Relaxed structures from a DFT study of interstitial H in GeO2 (P3121)

They can include metastable forms and reference structures, such as a clean host or a free molecule. Learned potentials proposed many of the starting structures, and made any amorphous part.

A periodic cell (Ge24HO48, net moment 1 μB), relaxed in DD-RSH-CAM:
73
Lattice="-4.9875 -8.6387 0 -9.9751 0 0 0 0 -11.3487" pbc="T T T"
Ge -11.112 -1.999 -11.347
Ge -8.495 -6.435 -11.184
O -9.239 -4.933 -10.837
O -4.213 -4.789 -10.81
O -6.742 -0.486 -10.795
O -1.732 -0.507 -10.737
O -13.672 -7.347 -10.03
O -11.171 -3.114 -10.045
O -6.176 -3.068 -10.04
O -8.508 -7.326 -9.725
Ge -12.704 -8.637 -9.466
Ge -10.177 -4.394 -9.493
Ge -5.198 -4.361 -9.473
Ge -2.6 -0.072 -9.316
O -8.72 -1.289 -8.952
O -11.172 -5.649 -8.9
O -6.207 -5.635 -8.922
O -3.683 -1.315 -8.869
O -9.191 -3.879 -8.18
O -11.74 -8.2 -8.11
O -4.263 -3.892 -8.107
O -6.585 -8.25 -8.008
Ge -8.636 -2.359 -7.609
Ge -11.12 -6.704 -7.544
Ge -6.114 -6.661 -7.538
Ge -3.662 -2.397 -7.534
O -9.532 -6.96 -6.954
O -4.503 -6.819 -6.998
O -7.037 -2.567 -7.029
O -2.046 -2.584 -7.006
O -9.526 -1.709 -6.293
O -12 -6.038 -6.229
O -7.052 -6.019 -6.248
O -4.554 -1.76 -6.216
Ge -8.648 -6.249 -5.663
Ge -6.171 -1.953 -5.677
Ge -1.152 -1.877 -5.72
Ge -3.62 -6.241 -5.645
O -9.309 -4.747 -5.169
O -1.775 -0.37 -5.185
O -4.231 -4.735 -5.098
O -6.74 -0.438 -5.125
O -13.732 -7.36 -4.353
O -8.677 -7.268 -4.274
O -6.261 -3.039 -4.345
O -11.2 -2.878 -4.337
Ge -10.312 -4.259 -3.851
Ge -12.683 -8.588 -3.773
Ge -7.684 -8.584 -3.797
Ge -5.237 -4.289 -3.78
O -11.484 -5.428 -3.394
O -6.21 -5.584 -3.222
O -8.678 -1.252 -3.237
O -3.705 -1.22 -3.249
O -6.693 -8.172 -2.452
O -11.709 -8.064 -2.473
O -9.294 -3.85 -2.511
O -4.307 -3.789 -2.423
Ge -11.054 -6.503 -2.021
Ge -6.087 -6.668 -1.894
Ge -8.647 -2.37 -1.939
Ge -3.653 -2.297 -1.917
O -4.483 -6.89 -1.356
O -7.051 -2.622 -1.347
O -2.078 -2.56 -1.317
O -9.37 -7.482 -0.943
H -9.439 -8.411 -0.686
O -11.95 -6.031 -0.583
O -9.524 -1.767 -0.585
O -4.588 -1.6 -0.628
O -6.985 -6.079 -0.544
Ge -13.542 -6.28 -0.032
Ge -6.166 -1.988 -0.021

A periodic cell (Ge24HO48, net moment 1 μB), relaxed in HSE06:
73
Lattice="-4.9875 -8.6387 0 -9.9751 0 0 0 0 -11.3487" pbc="T T T"
Ge -8.561 -6.275 -11.342
Ge -11.126 -2.002 -11.324
Ge -6.147 -1.926 -11.299
Ge -13.535 -6.429 -11.221
O -4.242 -4.836 -10.807
O -9.176 -4.736 -10.818
O -1.813 -0.479 -10.85
O -6.806 -0.409 -10.765
O -8.741 -7.347 -9.982
O -11.229 -3.076 -9.961
O -6.237 -3.031 -9.963
O -14.012 -7.502 -9.825
Ge -5.228 -4.361 -9.469
Ge -2.76 -0.03 -9.457
Ge -10.194 -4.375 -9.449
Ge -7.841 -0.058 -9.39
O -11.209 -5.72 -9.01
O -6.298 -5.618 -8.915
O -8.749 -1.464 -8.937
O -3.807 -1.309 -8.927
O -6.725 -8.27 -8.107
O -4.251 -3.931 -8.082
O -11.802 -8.263 -8.04
O -9.259 -3.996 -8.03
Ge -11.133 -6.727 -7.584
Ge -6.107 -6.728 -7.593
Ge -3.668 -2.385 -7.561
Ge -8.624 -2.458 -7.523
O -2.017 -2.586 -7.056
O -9.502 -6.964 -7.029
O -4.479 -6.944 -7.036
O -6.987 -2.629 -6.985
O -11.983 -5.972 -6.264
O -6.955 -6.111 -6.205
O -9.483 -1.713 -6.202
O -4.499 -1.726 -6.179
Ge -8.6 -6.284 -5.703
Ge -3.628 -6.235 -5.696
Ge -1.16 -1.904 -5.708
Ge -6.133 -1.941 -5.633
O -9.086 -4.668 -5.252
O -4.26 -4.707 -5.162
O -1.772 -0.377 -5.168
O -6.699 -0.388 -5.095
O -13.704 -7.278 -4.304
O -8.745 -7.304 -4.291
O -11.206 -2.975 -4.334
O -6.269 -3.003 -4.258
Ge -10.109 -4.246 -3.919
Ge -7.713 -8.602 -3.769
Ge -5.247 -4.324 -3.777
Ge -12.688 -8.563 -3.745
O -11.054 -5.651 -3.532
O -6.244 -5.638 -3.247
O -3.734 -1.282 -3.242
O -8.72 -1.232 -3.231
O -9.222 -3.862 -2.466
O -6.713 -8.225 -2.401
O -11.722 -8.078 -2.369
O -4.256 -3.886 -2.413
Ge -10.963 -6.551 -2.056
Ge -6.051 -6.698 -1.867
Ge -8.608 -2.337 -1.893
Ge -3.674 -2.348 -1.873
O -9.419 -6.921 -1.373
O -4.427 -6.95 -1.35
O -2.059 -2.74 -1.295
O -6.985 -2.57 -1.34
H -11.903 -4.551 -1.188
O -11.798 -5.486 -0.897
O -6.926 -6.045 -0.504
O -9.515 -1.733 -0.538
O -4.516 -1.673 -0.511

A periodic cell (Ge24HO48, net moment 1 μB), relaxed in DD-RSH-CAM:
73
Lattice="-4.9875 -8.6387 0 -9.9751 0 0 0 0 -11.3487" pbc="T T T"
Ge -8.583 -6.287 -11.343
Ge -11.138 -2.022 -11.324
Ge -6.153 -1.952 -11.3
Ge -13.541 -6.455 -11.218
O -4.223 -4.895 -10.765
O -9.188 -4.784 -10.783
O -1.815 -0.53 -10.819
O -6.801 -0.473 -10.726
O -8.702 -7.374 -10.019
O -11.188 -3.097 -9.988
O -6.187 -3.07 -10.003
O -13.973 -7.531 -9.851
Ge -5.198 -4.367 -9.467
Ge -2.742 -0.031 -9.461
Ge -10.18 -4.373 -9.44
Ge -7.818 -0.061 -9.389
O -11.172 -5.69 -8.965
O -6.246 -5.598 -8.89
O -8.701 -1.444 -8.903
O -3.768 -1.281 -8.895
O -11.803 -8.212 -8.069
O -6.723 -8.221 -8.144
O -9.258 -3.95 -8.053
O -4.246 -3.878 -8.113
Ge -11.142 -6.71 -7.577
Ge -6.11 -6.716 -7.597
Ge -3.677 -2.363 -7.562
Ge -8.633 -2.444 -7.518
O -9.545 -6.94 -6.993
O -4.515 -6.921 -7.012
O -2.059 -2.556 -7.025
O -7.032 -2.611 -6.944
O -12.026 -6.002 -6.285
O -6.996 -6.139 -6.245
O -4.545 -1.752 -6.21
O -9.528 -1.736 -6.233
Ge -8.607 -6.295 -5.706
Ge -3.64 -6.255 -5.695
Ge -1.17 -1.92 -5.706
Ge -6.143 -1.959 -5.628
O -9.076 -4.705 -5.234
O -4.26 -4.759 -5.131
O -6.699 -0.439 -5.059
O -1.768 -0.425 -5.132
O -11.165 -3.006 -4.372
O -13.669 -7.309 -4.339
O -8.699 -7.318 -4.32
O -6.226 -3.029 -4.287
Ge -10.08 -4.248 -3.927
Ge -7.692 -8.593 -3.768
Ge -5.222 -4.32 -3.775
Ge -12.672 -8.564 -3.745
O -10.993 -5.638 -3.518
O -6.19 -5.609 -3.207
O -8.676 -1.207 -3.194
O -3.685 -1.246 -3.203
O -9.215 -3.815 -2.505
O -6.709 -8.168 -2.43
O -11.735 -8.023 -2.4
O -4.246 -3.831 -2.448
Ge -10.986 -6.525 -2.058
Ge -6.063 -6.678 -1.859
Ge -8.617 -2.324 -1.892
Ge -3.675 -2.326 -1.872
O -9.478 -6.881 -1.342
O -4.474 -6.925 -1.303
O -2.098 -2.716 -1.265
O -7.029 -2.555 -1.306
H -11.942 -4.555 -1.221
O -11.865 -5.482 -0.96
O -9.56 -1.765 -0.572
O -6.979 -6.067 -0.534
O -4.559 -1.697 -0.544
